Relaxed structures: Ni2Ag2In5Bi

Hydrostatic pressure was applied to Ni2Ag2In5Bi. The atoms and the lattice relaxed at each pressure.

Ni2Ag2In5Bi (P3m1), relaxed in LDA (CP2K):
{"group": "P3m1", "cell": {"a": 4.457, "c": 11.711}, "sites": [["Ag", "1a", 0, 0, 0.411], ["Ag", "1a", 0, 0, 0.9358], ["Bi", "1a", 0, 0, 0.6725], ["In", "1a", 0, 0, 0.1741], ["In", "1b", "1/3", "2/3", 0.0348], ["In", "1b", "1/3", "2/3", 0.51], ["In", "1c", "2/3", "1/3", 0.3074], ["In", "1c", "2/3", "1/3", 0.8416], ["Ni", "1c", "2/3", "1/3", 0.0825], ["Ni", "1c", "2/3", "1/3", 0.5303]]}

Ni2Ag2In5Bi (P3m1), at 0.5 GPa, relaxed in r2SCAN (VASP):
{"group": "P3m1", "cell": {"a": 4.537, "c": 11.799}, "sites": [["Ag", "1a", 0, 0, 0.4111], ["Ag", "1a", 0, 0, 0.9346], ["Bi", "1a", 0, 0, 0.672], ["In", "1a", 0, 0, 0.1735], ["In", "1b", "1/3", "2/3", 0.0345], ["In", "1b", "1/3", "2/3", 0.5099], ["In", "1c", "2/3", "1/3", 0.3081], ["In", "1c", "2/3", "1/3", 0.8406], ["Ni", "1c", "2/3", "1/3", 0.0822], ["Ni", "1c", "2/3", "1/3", 0.5336]]}

Ni2Ag2In5Bi (P3m1), at 0.5 GPa, relaxed in PBEsol (VASP):
{"group": "P3m1", "cell": {"a": 4.506, "c": 11.644}, "sites": [["Ag", "1a", 0, 0, 0.4121], ["Ag", "1a", 0, 0, 0.9341], ["Bi", "1a", 0, 0, 0.6717], ["In", "1a", 0, 0, 0.1737], ["In", "1b", "1/3", "2/3", 0.0323], ["In", "1b", "1/3", "2/3", 0.5079], ["In", "1c", "2/3", "1/3", 0.3094], ["In", "1c", "2/3", "1/3", 0.8383], ["Ni", "1c", "2/3", "1/3", 0.0806], ["Ni", "1c", "2/3", "1/3", 0.5398]]}

Ni2Ag2In5Bi (P3m1), at 0.5 GPa, relaxed in LDA (CP2K):
{"group": "P3m1", "cell": {"a": 4.452, "c": 11.663}, "sites": [["Ag", "1a", 0, 0, 0.4112], ["Ag", "1a", 0, 0, 0.9355], ["Bi", "1a", 0, 0, 0.6728], ["In", "1a", 0, 0, 0.1741], ["In", "1b", "1/3", "2/3", 0.0344], ["In", "1b", "1/3", "2/3", 0.5098], ["In", "1c", "2/3", "1/3", 0.3077], ["In", "1c", "2/3", "1/3", 0.8408], ["Ni", "1c", "2/3", "1/3", 0.082], ["Ni", "1c", "2/3", "1/3", 0.5319]]}

Ni2Ag2In5Bi (P3m1), at 1 GPa, relaxed in r2SCAN (VASP):
{"group": "P3m1", "cell": {"a": 4.53, "c": 11.754}, "sites": [["Ag", "1a", 0, 0, 0.4112], ["Ag", "1a", 0, 0, 0.9343], ["Bi", "1a", 0, 0, 0.6721], ["In", "1a", 0, 0, 0.1735], ["In", "1b", "1/3", "2/3", 0.034], ["In", "1b", "1/3", "2/3", 0.5095], ["In", "1c", "2/3", "1/3", 0.3085], ["In", "1c", "2/3", "1/3", 0.8397], ["Ni", "1c", "2/3", "1/3", 0.082], ["Ni", "1c", "2/3", "1/3", 0.5352]]}

Ni2Ag2In5Bi (P3m1), at 1 GPa, relaxed in PBEsol (VASP):
{"group": "P3m1", "cell": {"a": 4.499, "c": 11.597}, "sites": [["Ag", "1a", 0, 0, 0.4122], ["Ag", "1a", 0, 0, 0.9337], ["Bi", "1a", 0, 0, 0.6719], ["In", "1a", 0, 0, 0.1737], ["In", "1b", "1/3", "2/3", 0.0319], ["In", "1b", "1/3", "2/3", 0.5077], ["In", "1c", "2/3", "1/3", 0.3097], ["In", "1c", "2/3", "1/3", 0.8374], ["Ni", "1c", "2/3", "1/3", 0.0803], ["Ni", "1c", "2/3", "1/3", 0.5416]]}

Ni2Ag2In5Bi (P3m1), at 1 GPa, relaxed in LDA (CP2K):
{"group": "P3m1", "cell": {"a": 4.447, "c": 11.62}, "sites": [["Ag", "1a", 0, 0, 0.4114], ["Ag", "1a", 0, 0, 0.9353], ["Bi", "1a", 0, 0, 0.6731], ["In", "1a", 0, 0, 0.1742], ["In", "1b", "1/3", "2/3", 0.034], ["In", "1b", "1/3", "2/3", 0.5096], ["In", "1c", "2/3", "1/3", 0.3079], ["In", "1c", "2/3", "1/3", 0.84], ["Ni", "1c", "2/3", "1/3", 0.0815], ["Ni", "1c", "2/3", "1/3", 0.533]]}

Ni2Ag2In5Bi (P3m1), at 1.5 GPa, relaxed in r2SCAN (VASP):
{"group": "P3m1", "cell": {"a": 4.523, "c": 11.705}, "sites": [["Ag", "1a", 0, 0, 0.4112], ["Ag", "1a", 0, 0, 0.9339], ["Bi", "1a", 0, 0, 0.6723], ["In", "1a", 0, 0, 0.1734], ["In", "1b", "1/3", "2/3", 0.0335], ["In", "1b", "1/3", "2/3", 0.509], ["In", "1c", "2/3", "1/3", 0.3088], ["In", "1c", "2/3", "1/3", 0.8388], ["Ni", "1c", "2/3", "1/3", 0.0814], ["Ni", "1c", "2/3", "1/3", 0.5377]]}

Ni2Ag2In5Bi (P3m1), at 1.5 GPa, relaxed in PBEsol (VASP):
{"group": "P3m1", "cell": {"a": 4.493, "c": 11.557}, "sites": [["Ag", "1a", 0, 0, 0.4122], ["Ag", "1a", 0, 0, 0.9335], ["Bi", "1a", 0, 0, 0.672], ["In", "1a", 0, 0, 0.1737], ["In", "1b", "1/3", "2/3", 0.0314], ["In", "1b", "1/3", "2/3", 0.5075], ["In", "1c", "2/3", "1/3", 0.3099], ["In", "1c", "2/3", "1/3", 0.8366], ["Ni", "1c", "2/3", "1/3", 0.0799], ["Ni", "1c", "2/3", "1/3", 0.5433]]}

Ni2Ag2In5Bi (P3m1), at 1.5 GPa, relaxed in LDA (CP2K):
{"group": "P3m1", "cell": {"a": 4.442, "c": 11.575}, "sites": [["Ag", "1a", 0, 0, 0.4114], ["Ag", "1a", 0, 0, 0.9349], ["Bi", "1a", 0, 0, 0.6733], ["In", "1a", 0, 0, 0.1741], ["In", "1b", "1/3", "2/3", 0.0336], ["In", "1b", "1/3", "2/3", 0.5093], ["In", "1c", "2/3", "1/3", 0.3081], ["In", "1c", "2/3", "1/3", 0.8393], ["Ni", "1c", "2/3", "1/3", 0.0811], ["Ni", "1c", "2/3", "1/3", 0.5347]]}

Ni2Ag2In5Bi (P3m1), at 2 GPa, relaxed in r2SCAN (VASP):
{"group": "P3m1", "cell": {"a": 4.516, "c": 11.665}, "sites": [["Ag", "1a", 0, 0, 0.4113], ["Ag", "1a", 0, 0, 0.9336], ["Bi", "1a", 0, 0, 0.6724], ["In", "1a", 0, 0, 0.1734], ["In", "1b", "1/3", "2/3", 0.033], ["In", "1b", "1/3", "2/3", 0.5086], ["In", "1c", "2/3", "1/3", 0.3091], ["In", "1c", "2/3", "1/3", 0.8381], ["Ni", "1c", "2/3", "1/3", 0.0811], ["Ni", "1c", "2/3", "1/3", 0.5394]]}

Ni2Ag2In5Bi (P3m1), at 2 GPa, relaxed in PBEsol (VASP):
{"group": "P3m1", "cell": {"a": 4.486, "c": 11.519}, "sites": [["Ag", "1a", 0, 0, 0.4122], ["Ag", "1a", 0, 0, 0.9332], ["Bi", "1a", 0, 0, 0.6721], ["In", "1a", 0, 0, 0.1736], ["In", "1b", "1/3", "2/3", 0.031], ["In", "1b", "1/3", "2/3", 0.5073], ["In", "1c", "2/3", "1/3", 0.3101], ["In", "1c", "2/3", "1/3", 0.8359], ["Ni", "1c", "2/3", "1/3", 0.0796], ["Ni", "1c", "2/3", "1/3", 0.545]]}

Ni2Ag2In5Bi (P3m1), at 2 GPa, relaxed in LDA (CP2K):
{"group": "P3m1", "cell": {"a": 4.437, "c": 11.536}, "sites": [["Ag", "1a", 0, 0, 0.4115], ["Ag", "1a", 0, 0, 0.9347], ["Bi", "1a", 0, 0, 0.6734], ["In", "1a", 0, 0, 0.1741], ["In", "1b", "1/3", "2/3", 0.0333], ["In", "1b", "1/3", "2/3", 0.5091], ["In", "1c", "2/3", "1/3", 0.3084], ["In", "1c", "2/3", "1/3", 0.8386], ["Ni", "1c", "2/3", "1/3", 0.0807], ["Ni", "1c", "2/3", "1/3", 0.5362]]}
